Tetragonal BaPdZn3 from first principles

This crystal was built from BaPtZn3 (I4mm) by replacing Pt by Pd.

Our DFT code relaxed the cell in r2SCAN, with our DFT code's soft PAW datasets, plane waves to 500 eV, Gaussian smearing of 0.1 eV. A copy was also relaxed with the hybrid HSE06 (our DFT code).

Computing times, on virtual CPUs of a shared AMD EPYC server
Method | k-points | One run
r2SCAN (our DFT code) | 8×8×8 | 55 s on 1 CPU
r2SCAN-L (VASP) | 8×8×8 | not given
r2SCAN+SOC (our DFT code) | 8×8×8 | 2 min on 1 CPU
HSE06 (our DFT code) | 7×7×7 | 77 s on 4 CPUs
One run is the wall time to compute the 5-atom cell from scratch, at fixed geometry with those k-points, plus any analysis of its bands, orbitals and charges, which differs between methods.

The plasma energy is the unscreened one, from the bands' slopes on the Fermi surface, which was sampled on a fine grid of its own, and not on the k-mesh. It is not the plasmon's energy, which is shifted by transitions between bands. Among metals that have been measured, Drude fits to optical data mostly come within 10% of such values for simple and noble metals. They are up to about 40% lower for transition metals and their compounds, and lower still for strongly correlated ones. The mean over directions is a root mean square. The product ρλ of resistivity and mean free path follows from the Fermi surface alone, which was sampled on a fine grid of its own, and not on the k-mesh. It assumes one mean free path λ for all electrons, and gives neither ρ nor λ by itself. The smaller it is, the less resistivity a thin film's or wire's surfaces add. As a guide to real films it is rough: among metals that have been measured, fits to resistivity against thickness match it for some, and are larger for most, at times tenfold. The mean over directions is a harmonic one, and can be far from the value in any one direction: here the values in the basal plane and along c differ by a factor of up to 1.6. HSE06 tends to make a metal's bands too wide and its moments too large, so a GGA is often nearer to measurement.

Property | Method and value
Formation energy (eV/atom) | r2SCAN gives −0.359, HSE06 gives −0.389
Volume per atom (Å³) | r2SCAN gives 21.43, HSE06 gives 22.22
Drude plasma energy (mean over directions), in eV | r2SCAN gives 5.14
Resistivity times mean free path, ρλ (mean over directions), in 10⁻¹⁶ Ω m² | r2SCAN gives 12.6

It has no band gap in r2SCAN. It has none in HSE06 either.

At 0 K, PBEsol in our DFT code finds an imaginary vibration in a supercell of 135 atoms, which may only come from too few k-points.

Tetragonal, I4mm (No. 107), with a = 4.483 Å, c = 10.665 Å
Zn 2a (0, 0, 0.3752), 4b (0, 1/2, 0.2462)
Ba 2a (0, 0, 0.0003)
Pd 2a (0, 0, 0.6207)